Crystal record: WMoSe6 (P3m1)

WMoSe6 was modelled from WMoO6 (R3m) by rearranging the Mo and W atoms into a pattern of space group P3m1, then replacing O by Se.

Structure relaxed by r2SCAN in the program VASP. Relaxed separately: PBEsol (GPAW) and the machine-learned potential PET-OMAD-S.

Computing times, on virtual CPUs of a shared Intel Xeon server
Method | k-points | One run
r2SCAN (VASP) | 4×4×1 | not given
r2SCAN (GPAW) | 4×4×1 | 65 min on 8 CPUs
PBEsol (GPAW) | 4×4×1 | 19 min on 8 CPUs
mBEEF (VASP) | 4×4×1 | not given
HSE06 (VASP) | 2×2×1 | not given
PET-OMAD-S | n/a | under 1 s on 1 CPU
One run is the wall time to compute the 24-atom cell from scratch, at fixed geometry with those k-points, plus any analysis of its bands, orbitals and charges, which differs between methods.

A machine-learned potential finds that this structure, once disturbed, distorts and gains at least 162 meV per atom.

data_WMoSe6
_symmetry_space_group_name_H-M 'P3m1'
_symmetry_Int_Tables_number 156
_cell_length_a 6.988
_cell_length_b 6.988
_cell_length_c 18.014
_cell_angle_alpha 90
_cell_angle_beta 90
_cell_angle_gamma 120
loop_
_atom_site_label
_atom_site_fract_x
_atom_site_fract_y
_atom_site_fract_z
Se1 0.1572 0.3145 0.3962
Se2 0.0172 0.5086 0.7286
Se3 0.351 0.1755 0.0619
Se4 0.3526 0.1763 0.5633
Se5 0.1566 0.3132 0.8958
Se6 0.0163 0.5081 0.2287
Mo1 0 0 0.5172
Mo2 0.3333 0.6667 0.85
W1 0.6667 0.3333 0.1802
W2 0 0 0.0142
Mo3 0.3333 0.6667 0.35
W3 0.6667 0.3333 0.6804

Method | Formation energy (eV/atom) | Volume per atom (Å³)
r2SCAN | 0.090 | 31.74
PBEsol | 0.175 | 29.47
PET-OMAD-S | n/a | 29.93

It has no band gap in r2SCAN. mBJ in the program VASP has no result, as it failed a test of convergence. The hybrid sX-LDA in the program VASP has no result, as it failed a test of convergence.

At 0 K, PET-OMAD-S finds it unstable, with imaginary vibration at the zone centre (down to 46i cm⁻¹). In r2SCAN it is unstable against its elements.